Relaxed structures: TaNbO5

Biaxial strain was applied to TaNbO5 in the (001) plane. Positive strain is tensile. Indices refer to the conventional cell of the ordered crystal (Pmc21). The atoms and the rest of the lattice relaxed, so that the only stress is the imposed one.

TaNbO5 (Pmc21), -0.75% biaxial strain in the (001) plane, relaxed in r2SCAN (VASP):
{"group": "Pmc2_1", "cell": {"a": 3.531, "b": 11.975, "c": 5.615}, "sites": [["Nb", "2b", 0.5, 0.1112, 0.3337], ["O", "2a", 0, 0.1382, 0.2125], ["O", "2a", 0, 0.3595, 0.7869], ["O", "2b", 0.5, 0.0185, 0.5848], ["O", "2b", 0.5, 0.2512, 0.4973], ["O", "2b", 0.5, 0.4844, 0.4157], ["Ta", "2b", 0.5, 0.3898, 0.6691]]}

TaNbO5 (Pmc21), -0.75% biaxial strain in the (001) plane, relaxed in PBEsol (VASP):
{"group": "Pmc2_1", "cell": {"a": 3.53, "b": 11.905, "c": 5.675}, "sites": [["Nb", "2b", 0.5, 0.11, 0.3362], ["O", "2a", 0, 0.138, 0.2191], ["O", "2a", 0, 0.3597, 0.7816], ["O", "2b", 0.5, 0.0158, 0.5837], ["O", "2b", 0.5, 0.2506, 0.4982], ["O", "2b", 0.5, 0.4859, 0.415], ["Ta", "2b", 0.5, 0.3905, 0.6662]]}

TaNbO5 (Pmc21), -1.5% biaxial strain in the (001) plane, relaxed in r2SCAN (VASP):
{"group": "Pmc2_1", "cell": {"a": 3.504, "b": 11.885, "c": 5.625}, "sites": [["Nb", "2b", 0.5, 0.1122, 0.3267], ["O", "2a", 0, 0.1413, 0.2036], ["O", "2a", 0, 0.356, 0.7953], ["O", "2b", 0.5, 0.0169, 0.5744], ["O", "2b", 0.5, 0.2514, 0.4967], ["O", "2b", 0.5, 0.4865, 0.4271], ["Ta", "2b", 0.5, 0.3888, 0.6762]]}

TaNbO5 (Pmc21), -1.5% biaxial strain in the (001) plane, relaxed in PBEsol (VASP):
{"group": "Pmc2_1", "cell": {"a": 3.504, "b": 11.815, "c": 5.675}, "sites": [["Nb", "2b", 0.5, 0.1111, 0.3285], ["O", "2a", 0, 0.1414, 0.2094], ["O", "2a", 0, 0.3561, 0.7911], ["O", "2b", 0.5, 0.0141, 0.5728], ["O", "2b", 0.5, 0.2507, 0.498], ["O", "2b", 0.5, 0.4877, 0.4262], ["Ta", "2b", 0.5, 0.3894, 0.6739]]}

TaNbO5 (Pmc21), -2.25% biaxial strain in the (001) plane, relaxed in r2SCAN (VASP):
{"group": "Pmc2_1", "cell": {"a": 3.478, "b": 11.794, "c": 5.64}, "sites": [["Nb", "2b", 0.5, 0.113, 0.3208], ["O", "2a", 0, 0.1447, 0.1968], ["O", "2a", 0, 0.3531, 0.8027], ["O", "2b", 0.5, 0.0146, 0.564], ["O", "2b", 0.5, 0.2511, 0.498], ["O", "2b", 0.5, 0.4879, 0.4356], ["Ta", "2b", 0.5, 0.388, 0.6821]]}

TaNbO5 (Pmc21), -2.25% biaxial strain in the (001) plane, relaxed in PBEsol (VASP):
{"group": "Pmc2_1", "cell": {"a": 3.477, "b": 11.725, "c": 5.681}, "sites": [["Nb", "2b", 0.5, 0.1121, 0.322], ["O", "2a", 0, 0.1449, 0.2013], ["O", "2a", 0, 0.3529, 0.7994], ["O", "2b", 0.5, 0.0122, 0.5627], ["O", "2b", 0.5, 0.2505, 0.4988], ["O", "2b", 0.5, 0.4891, 0.4354], ["Ta", "2b", 0.5, 0.3884, 0.6804]]}

TaNbO5 (Pmc21), -2.25% biaxial strain in the (001) plane, other dimensions held, relaxed in r2SCAN (VASP) (doubtful: a control may not isolate what it is meant to, or may not be quite as described):
{"group": "Pmc2_1", "cell": {"a": 3.478, "b": 11.794, "c": 5.625}, "sites": [["Nb", "2b", 0.5, 0.1131, 0.32], ["O", "2a", 0, 0.1442, 0.1949], ["O", "2a", 0, 0.3522, 0.8032], ["O", "2b", 0.5, 0.016, 0.5662], ["O", "2b", 0.5, 0.252, 0.4948], ["O", "2b", 0.5, 0.4888, 0.438], ["Ta", "2b", 0.5, 0.3878, 0.6829]]}

TaNbO5 (Pmc21), -2.25% biaxial strain in the (001) plane, other dimensions held, relaxed in PBEsol (VASP):
{"group": "Pmc2_1", "cell": {"a": 3.477, "b": 11.725, "c": 5.678}, "sites": [["Nb", "2b", 0.5, 0.1121, 0.3219], ["O", "2a", 0, 0.1447, 0.2009], ["O", "2a", 0, 0.3527, 0.7995], ["O", "2b", 0.5, 0.0125, 0.563], ["O", "2b", 0.5, 0.2508, 0.4978], ["O", "2b", 0.5, 0.4895, 0.4363], ["Ta", "2b", 0.5, 0.3884, 0.6807]]}
